Relaxed structures: PbCl4

Hydrostatic pressure was applied to PbCl4. The atoms and the lattice relaxed at each pressure.

PbCl4 (I-42m), relaxed in HSE06+D3 (VASP):
{"group": "I-42m", "cell": {"a": 5.598, "c": 11.094}, "sites": [["Cl", "8i", 0.2432, 0.2432, 0.8743], ["Pb", "2a", 0, 0, 0]]}

PbCl4 (I-42m), relaxed in PBEsol+D3(BJ) (GPAW):
{"group": "I-42m", "cell": {"a": 5.145, "c": 10.532}, "sites": [["Cl", "8i", 0.2355, 0.2355, 0.3651], ["Pb", "2a", 0, 0, 0]]}

PbCl4 (I-42m), relaxed in sX-LDA (VASP):
{"group": "I-42m", "cell": {"a": 5.161, "c": 10.699}, "sites": [["Cl", "8i", 0.239, 0.239, 0.3684], ["Pb", "2a", 0, 0, 0]]}

PbCl4 (I-42m), at 1.5 GPa, relaxed in HSE06+D3 (VASP):
{"group": "I-42m", "cell": {"a": 5.214, "c": 10.679}, "sites": [["Cl", "8i", 0.2405, 0.2405, 0.3688], ["Pb", "2a", 0, 0, 0]]}

PbCl4 (I-42m), at 1.5 GPa, relaxed in rVV10 (our DFT code):
{"group": "I-42m", "cell": {"a": 5.088, "c": 10.502}, "sites": [["Cl", "8i", 0.2263, 0.2263, 0.3627], ["Pb", "2a", 0, 0, 0]]}

PbCl4 (I-42m), at 1.5 GPa, relaxed in r2SCAN+D3(BJ) (our DFT code):
{"group": "I-42m", "cell": {"a": 5.106, "c": 10.492}, "sites": [["Cl", "8i", 0.2327, 0.2327, 0.3654], ["Pb", "2a", 0, 0, 0]]}

PbCl4 (I-42m), at 1.5 GPa, relaxed in sX-LDA (VASP):
{"group": "I-42m", "cell": {"a": 4.995, "c": 10.354}, "sites": [["Cl", "8i", 0.2302, 0.2302, 0.365], ["Pb", "2a", 0, 0, 0]]}

PbCl4 (I-42m), at 1.5 GPa, relaxed in PBEsol+D3(BJ) (SIESTA):
{"group": "I-42m", "cell": {"a": 4.991, "c": 10.371}, "sites": [["Cl", "8i", 0.2231, 0.2231, 0.3608], ["Pb", "2a", 0, 0, 0]]}

PbCl4 (I-42m), at 3 GPa, relaxed in HSE06+D3 (VASP):
{"group": "I-42m", "cell": {"a": 5.056, "c": 10.427}, "sites": [["Cl", "8i", 0.2329, 0.2329, 0.3661], ["Pb", "2a", 0, 0, 0]]}

PbCl4 (I-42m), at 3 GPa, relaxed in rVV10 (our DFT code):
{"group": "I-42m", "cell": {"a": 5.003, "c": 10.296}, "sites": [["Cl", "8i", 0.2216, 0.2216, 0.3612], ["Pb", "2a", 0, 0, 0]]}

PbCl4 (I-42m), at 3 GPa, relaxed in r2SCAN+D3(BJ) (our DFT code):
{"group": "I-42m", "cell": {"a": 5.001, "c": 10.273}, "sites": [["Cl", "8i", 0.2271, 0.2271, 0.3636], ["Pb", "2a", 0, 0, 0]]}

PbCl4 (I-42m), at 3 GPa, relaxed in sX-LDA (VASP):
{"group": "I-42m", "cell": {"a": 4.909, "c": 10.138}, "sites": [["Cl", "8i", 0.2253, 0.2253, 0.3632], ["Pb", "2a", 0, 0, 0]]}

PbCl4 (I-42m), at 3 GPa, relaxed in PBEsol+D3(BJ) (SIESTA):
{"group": "I-42m", "cell": {"a": 4.91, "c": 10.165}, "sites": [["Cl", "8i", 0.2183, 0.2183, 0.3594], ["Pb", "2a", 0, 0, 0]]}

PbCl4 (I-42m), at 4.5 GPa, relaxed in HSE06+D3 (VASP):
{"group": "I-42m", "cell": {"a": 4.961, "c": 10.234}, "sites": [["Cl", "8i", 0.2281, 0.2281, 0.3644], ["Pb", "2a", 0, 0, 0]]}

PbCl4 (I-42m), at 4.5 GPa, relaxed in rVV10 (our DFT code):
{"group": "I-42m", "cell": {"a": 4.945, "c": 10.123}, "sites": [["Cl", "8i", 0.2183, 0.2183, 0.3602], ["Pb", "2a", 0, 0, 0]]}

PbCl4 (I-42m), at 4.5 GPa, relaxed in r2SCAN+D3(BJ) (our DFT code):
{"group": "I-42m", "cell": {"a": 4.933, "c": 10.096}, "sites": [["Cl", "8i", 0.2233, 0.2233, 0.3623], ["Pb", "2a", 0, 0, 0]]}

PbCl4 (I-42m), at 4.5 GPa, relaxed in sX-LDA (VASP):
{"group": "I-42m", "cell": {"a": 4.851, "c": 9.967}, "sites": [["Cl", "8i", 0.2219, 0.2219, 0.362], ["Pb", "2a", 0, 0, 0]]}

PbCl4 (I-42m), at 4.5 GPa, relaxed in PBEsol+D3(BJ) (SIESTA):
{"group": "I-42m", "cell": {"a": 4.855, "c": 9.99}, "sites": [["Cl", "8i", 0.2147, 0.2147, 0.3583], ["Pb", "2a", 0, 0, 0]]}

PbCl4 (I-42m), at 6 GPa, relaxed in HSE06+D3 (VASP):
{"group": "I-42m", "cell": {"a": 4.894, "c": 10.067}, "sites": [["Cl", "8i", 0.2245, 0.2245, 0.363], ["Pb", "2a", 0, 0, 0]]}

PbCl4 (I-42m), at 6 GPa, relaxed in rVV10 (our DFT code):
{"group": "I-42m", "cell": {"a": 4.901, "c": 9.968}, "sites": [["Cl", "8i", 0.2157, 0.2157, 0.3594], ["Pb", "2a", 0, 0, 0]]}

PbCl4 (I-42m), at 6 GPa, relaxed in r2SCAN+D3(BJ) (our DFT code):
{"group": "I-42m", "cell": {"a": 4.882, "c": 9.943}, "sites": [["Cl", "8i", 0.2204, 0.2204, 0.3613], ["Pb", "2a", 0, 0, 0]]}

PbCl4 (I-42m), at 6 GPa, relaxed in PBEsol+D3(BJ) (GPAW):
{"group": "I-42m", "cell": {"a": 4.793, "c": 9.719}, "sites": [["Cl", "8i", 0.2151, 0.2151, 0.359], ["Pb", "2a", 0, 0, 0]]}

PbCl4 (I-42m), at 6 GPa, relaxed in sX-LDA (VASP):
{"group": "I-42m", "cell": {"a": 4.808, "c": 9.82}, "sites": [["Cl", "8i", 0.2192, 0.2192, 0.361], ["Pb", "2a", 0, 0, 0]]}
